Tetragonal Sr3Mo2Se7 from first principles

Sr3Mo2Se7 was derived from Sr3Ru2O7 (I4/mmm) by replacing O by Se, then replacing Ru by Mo.

r2SCAN: meta-GGA DFT (VASP), gave the structure
HSE06: hybrid DFT (VASP), at the r2SCAN geometry
PBEsol: plane-wave DFT (VASP), relaxed for itself

Computing times, on virtual CPUs of a shared Intel Xeon server
Method | k-points | One run
r2SCAN (VASP) | 7×7×7 | not given
PBEsol (VASP) | 7×7×7 | not given
TPSS (VASP) | 7×7×7 | not given
HSE06 (VASP) | 6×6×6 | not given
PBEsol+DMFT (w2dynamics) | 8×8×8 | 18 min on 8 CPUs
One run is the wall time to compute the 12-atom cell from scratch, at fixed geometry with those k-points, plus any analysis of its bands, orbitals and charges, which differs between methods. HSE06 (VASP) takes its exact exchange from every second k-point along each axis. DMFT's k-points and times are for primitive cells, which can have fewer atoms, and one run covers its bands and all the iterations of its loop.

A machine-learned potential finds that this structure, once disturbed, distorts and gains at least 112 meV per atom. r2SCAN tends to overstate a metal's moments. HSE06 tends to make a metal's bands too wide and its moments too large, so a GGA is often nearer to measurement. The density of states is a broadened average over interpolated bands, and can be 20% or more from the value at the Fermi level itself. The spins were started parallel, and another order may lie lower.

The crystal is tetragonal (I4/mmm). Its primitive cell in POSCAR format:
Sr3Mo2Se7
1.0
0 -4.9337 0
-4.9337 0 0
2.4669 -2.4669 -13.1599
Se Sr Mo
7 3 2
Direct
0.5 0.5 0
0.2963 0.7037 0.4074
0.7037 0.2963 0.5926
0.5955 0.9045 0.809
0.4045 0.0955 0.191
0.0955 0.4045 0.809
0.9045 0.5955 0.191
0 0 0
0.1795 0.8205 0.6409
0.8205 0.1795 0.3591
0.3918 0.6082 0.2163
0.6082 0.3918 0.7837

Property | Method and value
Formation energy (eV/atom) | r2SCAN gives −1.162, PBEsol gives −0.952
Spin moment per atom (μB) | r2SCAN gives 0.33, HSE06 gives 0.32, PBEsol gives 0.24
Volume per atom (Å³) | r2SCAN gives 26.69, PBEsol gives 25.48
Density of states within 0.4 eV of E_F (states/eV per atom) | r2SCAN gives 0.53, HSE06 gives 0.28, PBEsol gives 0.67

It has no band gap in r2SCAN, and the states at the Fermi level are mainly Mo d and Se p. It has none in HSE06 either. GAM in the program VASP disagrees on the formation energy, giving −0.560 eV/atom. Dynamical mean-field theory (PBEsol+DMFT in w2dynamics; U = 3.2 eV and J = 0.53 eV on Mo d; a static U of 3 eV on Se p) describes the paramagnet at 600 K. Such results depend on U and J, and some true Mott insulators stay metals. The paramagnet is a metal whose quasiparticles are damped, so its mass enhancement is rough. It has a mass enhancement of 2.0 and unscreened d moments of up to 1.3 μB.

At 0 K, the machine-learned potential PET-OMat-S finds it unstable, with imaginary vibration at the zone centre (down to 47i cm⁻¹).